Relaxed structures: C18H16S2

Hydrostatic pressure was applied to C18H16S2. The atoms and the lattice relaxed at each pressure.

C18H16S2 (P21/c), relaxed in r2SCAN+D3(BJ) (our DFT code) (doubtful: two programs disagree under rVV10):
{"group": "P2_1/c", "cell": {"a": 12.09, "b": 7.885, "c": 7.756, "beta": 108.21}, "sites": [["C", "4e", 0.0568, 0.6575, 0.3565], ["C", "4e", 0.1744, 0.5695, 0.4325], ["C", "4e", 0.1867, 0.0332, 0.6293], ["C", "4e", 0.2393, 0.5478, 0.2968], ["C", "4e", 0.2462, 0.0606, 0.5057], ["C", "4e", 0.3537, 0.6035, 0.3382], ["C", "4e", 0.3622, 0.0085, 0.5481], ["C", "4e", 0.4145, 0.5748, 0.2157], ["C", "4e", 0.4453, 0.0314, 0.4543], ["H", "4e", 0.0018, 0.0864, 0.2559], ["H", "4e", 0.0146, 0.6701, 0.4613], ["H", "4e", 0.0677, 0.7157, 0.8077], ["H", "4e", 0.0975, 0.0768, 0.5972], ["H", "4e", 0.1613, 0.0559, 0.9843], ["H", "4e", 0.205, 0.1261, 0.3788], ["H", "4e", 0.2289, 0.6406, 0.549], ["H", "4e", 0.3958, 0.6646, 0.467], ["S", "4e", 0.4395, 0.1248, 0.2501]]}

C18H16S2 (P21/c), relaxed in r2SCAN+rVV10 (our DFT code):
{"group": "P2_1/c", "cell": {"a": 12.087, "b": 7.835, "c": 7.757, "beta": 108.36}, "sites": [["C", "4e", 0.057, 0.6579, 0.3561], ["C", "4e", 0.1751, 0.57, 0.4328], ["C", "4e", 0.1868, 0.0329, 0.6291], ["C", "4e", 0.2398, 0.5482, 0.2971], ["C", "4e", 0.246, 0.0603, 0.5053], ["C", "4e", 0.3545, 0.6038, 0.3388], ["C", "4e", 0.3623, 0.0081, 0.548], ["C", "4e", 0.415, 0.5752, 0.216], ["C", "4e", 0.4451, 0.0313, 0.4543], ["H", "4e", 0.0017, 0.0856, 0.256], ["H", "4e", 0.0149, 0.671, 0.4611], ["H", "4e", 0.0676, 0.7146, 0.8063], ["H", "4e", 0.0974, 0.0765, 0.5968], ["H", "4e", 0.1623, 0.0562, 0.9853], ["H", "4e", 0.2046, 0.1259, 0.3779], ["H", "4e", 0.2296, 0.6424, 0.5493], ["H", "4e", 0.397, 0.6649, 0.4681], ["S", "4e", 0.4389, 0.125, 0.2497]]}

C18H16S2 (P21/c), relaxed in HSE06+D3(BJ) (our DFT code):
{"group": "P2_1/c", "cell": {"a": 12.1, "b": 7.931, "c": 7.775, "beta": 107.99}, "sites": [["C", "4e", 0.0581, 0.6577, 0.3556], ["C", "4e", 0.175, 0.5705, 0.4312], ["C", "4e", 0.1881, 0.0341, 0.6306], ["C", "4e", 0.24, 0.5474, 0.2965], ["C", "4e", 0.2475, 0.0619, 0.5079], ["C", "4e", 0.3537, 0.6025, 0.3369], ["C", "4e", 0.3629, 0.0098, 0.5493], ["C", "4e", 0.4147, 0.5733, 0.2152], ["C", "4e", 0.4458, 0.0317, 0.4549], ["H", "4e", 0.0005, 0.0868, 0.2558], ["H", "4e", 0.0159, 0.6709, 0.4602], ["H", "4e", 0.069, 0.7166, 0.8063], ["H", "4e", 0.0992, 0.0774, 0.5989], ["H", "4e", 0.162, 0.0535, 0.9842], ["H", "4e", 0.2064, 0.1272, 0.3819], ["H", "4e", 0.2292, 0.6418, 0.5464], ["H", "4e", 0.3954, 0.6644, 0.4646], ["S", "4e", 0.4405, 0.124, 0.2518]]}

C18H16S2 (P21/c), at 1.5 GPa, relaxed in r2SCAN+D3(BJ) (our DFT code) (doubtful: two programs disagree under rVV10):
{"group": "P2_1/c", "cell": {"a": 11.786, "b": 7.548, "c": 7.548, "beta": 107.51}, "sites": [["C", "4e", 0.0527, 0.6543, 0.6913], ["C", "4e", 0.1739, 0.5659, 0.734], ["C", "4e", 0.182, 0.0344, 0.558], ["C", "4e", 0.2373, 0.5473, 0.938], ["C", "4e", 0.241, 0.0598, 0.7444], ["C", "4e", 0.3539, 0.606, 0.0093], ["C", "4e", 0.3594, 0.0059, 0.8157], ["C", "4e", 0.4143, 0.579, 0.1956], ["C", "4e", 0.4437, 0.0314, 0.9931], ["H", "4e", 0.0074, 0.0784, 0.7531], ["H", "4e", 0.0118, 0.666, 0.5417], ["H", "4e", 0.0614, 0.7132, 0.2514], ["H", "4e", 0.0911, 0.08, 0.5023], ["H", "4e", 0.1634, 0.0661, 0.1704], ["H", "4e", 0.1985, 0.1271, 0.8343], ["H", "4e", 0.23, 0.6408, 0.6691], ["H", "4e", 0.3981, 0.6668, 0.9186], ["S", "4e", 0.4368, 0.1289, 0.1958]]}

C18H16S2 (P21/c), at 1.5 GPa, relaxed in rVV10 (our DFT code) (doubtful: two programs disagree under rVV10):
{"group": "P2_1/c", "cell": {"a": 11.818, "b": 7.576, "c": 7.543, "beta": 107.22}, "sites": [["C", "4e", 0.052, 0.6547, 0.6891], ["C", "4e", 0.1729, 0.5638, 0.7316], ["C", "4e", 0.1814, 0.0363, 0.5581], ["C", "4e", 0.2364, 0.546, 0.9366], ["C", "4e", 0.2407, 0.0616, 0.7453], ["C", "4e", 0.3529, 0.6059, 0.0075], ["C", "4e", 0.3591, 0.0063, 0.8159], ["C", "4e", 0.4135, 0.5792, 0.1942], ["C", "4e", 0.4437, 0.0316, 0.9934], ["H", "4e", 0.0092, 0.0798, 0.755], ["H", "4e", 0.0113, 0.6671, 0.5386], ["H", "4e", 0.0616, 0.7123, 0.2497], ["H", "4e", 0.0905, 0.083, 0.503], ["H", "4e", 0.161, 0.069, 0.1682], ["H", "4e", 0.1983, 0.1295, 0.8362], ["H", "4e", 0.2296, 0.6367, 0.6648], ["H", "4e", 0.3971, 0.6667, 0.9156], ["S", "4e", 0.4369, 0.1305, 0.1978]]}

C18H16S2 (P21/c), at 1.5 GPa, relaxed in r2SCAN+rVV10 (our DFT code):
{"group": "P2_1/c", "cell": {"a": 11.768, "b": 7.519, "c": 7.547, "beta": 107.42}, "sites": [["C", "4e", 0.0527, 0.1539, 0.1915], ["C", "4e", 0.1745, 0.066, 0.234], ["C", "4e", 0.182, 0.534, 0.0582], ["C", "4e", 0.2377, 0.0475, 0.4382], ["C", "4e", 0.2409, 0.5595, 0.2447], ["C", "4e", 0.3545, 0.1061, 0.5094], ["C", "4e", 0.3595, 0.5055, 0.3159], ["C", "4e", 0.4147, 0.0793, 0.6957], ["C", "4e", 0.4436, 0.5312, 0.4931], ["H", "4e", 0.0074, 0.5769, 0.2528], ["H", "4e", 0.0117, 0.1657, 0.0417], ["H", "4e", 0.061, 0.2129, 0.7517], ["H", "4e", 0.0909, 0.5797, 0.0024], ["H", "4e", 0.1643, 0.5667, 0.6702], ["H", "4e", 0.1981, 0.627, 0.3349], ["H", "4e", 0.2306, 0.142, 0.1691], ["H", "4e", 0.3992, 0.1668, 0.4186], ["S", "4e", 0.4362, 0.6291, 0.6955]]}

C18H16S2 (P21/c), at 1.5 GPa, relaxed in HSE06+D3(BJ) (our DFT code):
{"group": "P2_1/c", "cell": {"a": 11.805, "b": 7.551, "c": 7.551, "beta": 107.64}, "sites": [["C", "4e", 0.0533, 0.6545, 0.6929], ["C", "4e", 0.1741, 0.5664, 0.7352], ["C", "4e", 0.1828, 0.035, 0.5584], ["C", "4e", 0.2376, 0.5469, 0.9388], ["C", "4e", 0.2418, 0.0609, 0.7441], ["C", "4e", 0.3537, 0.6053, 0.0101], ["C", "4e", 0.3598, 0.0068, 0.8155], ["C", "4e", 0.4143, 0.5776, 0.1958], ["C", "4e", 0.4441, 0.0315, 0.9933], ["H", "4e", 0.0069, 0.0786, 0.7521], ["H", "4e", 0.0123, 0.6667, 0.5434], ["H", "4e", 0.0619, 0.7133, 0.2532], ["H", "4e", 0.092, 0.0804, 0.5028], ["H", "4e", 0.1636, 0.065, 0.1709], ["H", "4e", 0.1992, 0.1276, 0.8337], ["H", "4e", 0.23, 0.6416, 0.6708], ["H", "4e", 0.3976, 0.6669, 0.9197], ["S", "4e", 0.4375, 0.1279, 0.1959]]}

C18H16S2 (P21/c), at 3 GPa, relaxed in r2SCAN+D3(BJ) (our DFT code) (doubtful: two programs disagree under rVV10):
{"group": "P2_1/c", "cell": {"a": 11.579, "b": 7.355, "c": 7.408, "beta": 106.52}, "sites": [["C", "4e", 0.0512, 0.153, 0.1861], ["C", "4e", 0.1737, 0.0621, 0.2288], ["C", "4e", 0.1792, 0.5355, 0.0591], ["C", "4e", 0.236, 0.046, 0.4354], ["C", "4e", 0.2381, 0.5596, 0.2478], ["C", "4e", 0.3535, 0.1072, 0.5053], ["C", "4e", 0.3576, 0.5039, 0.3172], ["C", "4e", 0.4138, 0.0817, 0.6934], ["C", "4e", 0.4429, 0.5313, 0.4948], ["H", "4e", 0.0108, 0.5744, 0.2589], ["H", "4e", 0.0116, 0.167, 0.0348], ["H", "4e", 0.0595, 0.212, 0.7489], ["H", "4e", 0.0874, 0.5826, 0.0043], ["H", "4e", 0.1632, 0.5743, 0.6665], ["H", "4e", 0.195, 0.6282, 0.3407], ["H", "4e", 0.2311, 0.1373, 0.1611], ["H", "4e", 0.399, 0.1673, 0.4117], ["S", "4e", 0.4357, 0.6321, 0.7002]]}

C18H16S2 (P21/c), at 3 GPa, relaxed in rVV10 (VASP) (doubtful: two programs disagree under rVV10):
{"group": "P2_1/c", "cell": {"a": 11.609, "b": 7.362, "c": 7.403, "beta": 106.22}, "sites": [["C", "4e", 0.05, 0.153, 0.1833], ["C", "4e", 0.173, 0.0619, 0.226], ["C", "4e", 0.1784, 0.5365, 0.059], ["C", "4e", 0.2351, 0.0457, 0.4337], ["C", "4e", 0.2375, 0.5604, 0.2487], ["C", "4e", 0.3529, 0.1074, 0.5035], ["C", "4e", 0.3573, 0.5043, 0.3174], ["C", "4e", 0.4134, 0.082, 0.6923], ["C", "4e", 0.4428, 0.5314, 0.4953], ["H", "4e", 0.0107, 0.1678, 0.0311], ["H", "4e", 0.0124, 0.5732, 0.2619], ["H", "4e", 0.0578, 0.2113, 0.7471], ["H", "4e", 0.0863, 0.5837, 0.005], ["H", "4e", 0.1627, 0.5752, 0.6629], ["H", "4e", 0.1943, 0.629, 0.3428], ["H", "4e", 0.2306, 0.1378, 0.1576], ["H", "4e", 0.3984, 0.1675, 0.4087], ["S", "4e", 0.4356, 0.6332, 0.7021]]}

C18H16S2 (P21/c), at 3 GPa, relaxed in r2SCAN+rVV10 (our DFT code):
{"group": "P2_1/c", "cell": {"a": 11.568, "b": 7.329, "c": 7.421, "beta": 106.51}, "sites": [["C", "4e", 0.0511, 0.1522, 0.1864], ["C", "4e", 0.1744, 0.0627, 0.2291], ["C", "4e", 0.1793, 0.5348, 0.0589], ["C", "4e", 0.2367, 0.0465, 0.4356], ["C", "4e", 0.238, 0.5587, 0.2475], ["C", "4e", 0.3545, 0.1071, 0.5057], ["C", "4e", 0.3577, 0.5035, 0.317], ["C", "4e", 0.4144, 0.082, 0.6938], ["C", "4e", 0.4428, 0.531, 0.4946], ["H", "4e", 0.0106, 0.5719, 0.2586], ["H", "4e", 0.0113, 0.166, 0.035], ["H", "4e", 0.0585, 0.2121, 0.7491], ["H", "4e", 0.0872, 0.5816, 0.0039], ["H", "4e", 0.1649, 0.5743, 0.6664], ["H", "4e", 0.1946, 0.6272, 0.3406], ["H", "4e", 0.2318, 0.1396, 0.1619], ["H", "4e", 0.4005, 0.1668, 0.4123], ["S", "4e", 0.4348, 0.6319, 0.6995]]}

C18H16S2 (P21/c), at 4.5 GPa, relaxed in r2SCAN+D3(BJ) (our DFT code):
{"group": "P2_1/c", "cell": {"a": 11.425, "b": 7.203, "c": 7.345, "beta": 106.01}, "sites": [["C", "4e", 0.049, 0.149, 0.1827], ["C", "4e", 0.1744, 0.0627, 0.2258], ["C", "4e", 0.1769, 0.5341, 0.0587], ["C", "4e", 0.2356, 0.558, 0.2485], ["C", "4e", 0.2357, 0.0466, 0.4336], ["C", "4e", 0.3545, 0.108, 0.5033], ["C", "4e", 0.3564, 0.5021, 0.3175], ["C", "4e", 0.4144, 0.0832, 0.6925], ["C", "4e", 0.442, 0.5309, 0.4954], ["H", "4e", 0.0105, 0.1665, 0.0309], ["H", "4e", 0.013, 0.5626, 0.2657], ["H", "4e", 0.0536, 0.2154, 0.7496], ["H", "4e", 0.084, 0.5808, 0.0043], ["H", "4e", 0.1674, 0.5758, 0.6618], ["H", "4e", 0.1916, 0.6269, 0.3428], ["H", "4e", 0.2318, 0.1438, 0.1593], ["H", "4e", 0.4014, 0.1673, 0.4088], ["S", "4e", 0.4336, 0.633, 0.7017]]}

C18H16S2 (P21/c), at 4.5 GPa, relaxed in rVV10 (our DFT code):
{"group": "P2_1/c", "cell": {"a": 11.482, "b": 7.256, "c": 7.336, "beta": 105.75}, "sites": [["C", "4e", 0.0491, 0.1512, 0.1796], ["C", "4e", 0.1736, 0.0614, 0.2231], ["C", "4e", 0.1768, 0.5364, 0.0585], ["C", "4e", 0.2348, 0.0458, 0.432], ["C", "4e", 0.2357, 0.5598, 0.2493], ["C", "4e", 0.3534, 0.1083, 0.5016], ["C", "4e", 0.3563, 0.5028, 0.3178], ["C", "4e", 0.4134, 0.0836, 0.6913], ["C", "4e", 0.4422, 0.5312, 0.4958], ["H", "4e", 0.0109, 0.1673, 0.0265], ["H", "4e", 0.014, 0.5676, 0.2672], ["H", "4e", 0.0551, 0.2122, 0.7453], ["H", "4e", 0.084, 0.5841, 0.0046], ["H", "4e", 0.1649, 0.5778, 0.66], ["H", "4e", 0.192, 0.6294, 0.3446], ["H", "4e", 0.2318, 0.1398, 0.1547], ["H", "4e", 0.4, 0.1677, 0.4058], ["S", "4e", 0.4343, 0.6351, 0.7036]]}

C18H16S2 (P21/c), at 4.5 GPa, relaxed in r2SCAN+rVV10 (our DFT code):
{"group": "P2_1/c", "cell": {"a": 11.418, "b": 7.187, "c": 7.347, "beta": 105.97}, "sites": [["C", "4e", 0.049, 0.1486, 0.1827], ["C", "4e", 0.1748, 0.0627, 0.2257], ["C", "4e", 0.1771, 0.534, 0.0587], ["C", "4e", 0.2356, 0.5576, 0.2487], ["C", "4e", 0.2361, 0.0467, 0.4337], ["C", "4e", 0.3551, 0.1081, 0.5036], ["C", "4e", 0.3565, 0.5018, 0.3176], ["C", "4e", 0.4146, 0.0836, 0.6928], ["C", "4e", 0.442, 0.5307, 0.4954], ["H", "4e", 0.0105, 0.1664, 0.0307], ["H", "4e", 0.013, 0.5612, 0.266], ["H", "4e", 0.0532, 0.2154, 0.75], ["H", "4e", 0.0839, 0.5807, 0.0042], ["H", "4e", 0.1681, 0.5763, 0.6618], ["H", "4e", 0.1915, 0.6267, 0.3432], ["H", "4e", 0.2322, 0.1446, 0.1591], ["H", "4e", 0.4023, 0.1671, 0.409], ["S", "4e", 0.4333, 0.6336, 0.7012]]}

C18H16S2 (P21/c), at 4.5 GPa, relaxed in HSE06+D3(BJ) (our DFT code):
{"group": "P2_1/c", "cell": {"a": 11.419, "b": 7.185, "c": 7.346, "beta": 106.06}, "sites": [["C", "4e", 0.0492, 0.1491, 0.1837], ["C", "4e", 0.1746, 0.0638, 0.2267], ["C", "4e", 0.1775, 0.5348, 0.0585], ["C", "4e", 0.2359, 0.5585, 0.2479], ["C", "4e", 0.236, 0.0466, 0.4339], ["C", "4e", 0.3547, 0.1076, 0.5039], ["C", "4e", 0.3567, 0.5029, 0.3172], ["C", "4e", 0.4145, 0.0826, 0.6928], ["C", "4e", 0.4423, 0.5311, 0.4956], ["H", "4e", 0.0108, 0.1672, 0.032], ["H", "4e", 0.0128, 0.5618, 0.2655], ["H", "4e", 0.0533, 0.2154, 0.7511], ["H", "4e", 0.0845, 0.5815, 0.0042], ["H", "4e", 0.1683, 0.5747, 0.6624], ["H", "4e", 0.1916, 0.6269, 0.3419], ["H", "4e", 0.2319, 0.1462, 0.161], ["H", "4e", 0.4016, 0.1677, 0.4097], ["S", "4e", 0.4339, 0.6323, 0.7018]]}
